Relaxed structures: Pd2Au

The crystal structure of Pd2Au was changed from I4/mmm to C2/c or Immm. The composition was held, and the atoms and the lattice relaxed within each structure's symmetry.

Pd2Au (I4/mmm), relaxed in BLYP (SIESTA):
{"group": "I4/mmm", "cell": {"a": 2.912, "c": 12.333}, "sites": [["Au", "2a", 0, 0, 0], ["Pd", "4e", 0, 0, 0.329]]}

Pd2Au (C2/c), relaxed in r2SCAN+SOC (our DFT code):
{"group": "C2/c", "cell": {"a": 8.342, "b": 4.857, "c": 5.449, "beta": 121.04}, "sites": [["Au", "4e", 0, 0.4106, 0.25], ["Pd", "8f", 0.1663, 0.0873, 0.7513]]}

Pd2Au (C2/c), relaxed in BLYP (SIESTA):
{"group": "C2/c", "cell": {"a": 8.616, "b": 5.068, "c": 5.628, "beta": 121.08}, "sites": [["Au", "4e", 0, 0.4057, 0.25], ["Pd", "8f", 0.1657, 0.0901, 0.7528]]}

Pd2Au (Immm), relaxed in r2SCAN+SOC (our DFT code):
{"group": "Immm", "cell": {"a": 2.806, "b": 3.976, "c": 8.439}, "sites": [["Au", "2a", 0, 0, 0], ["Pd", "4i", 0, 0, 0.3325]]}

Pd2Au (Immm), relaxed in BLYP (SIESTA):
{"group": "Immm", "cell": {"a": 2.922, "b": 4.067, "c": 8.812}, "sites": [["Au", "2a", 0, 0, 0], ["Pd", "4i", 0, 0, 0.3309]]}
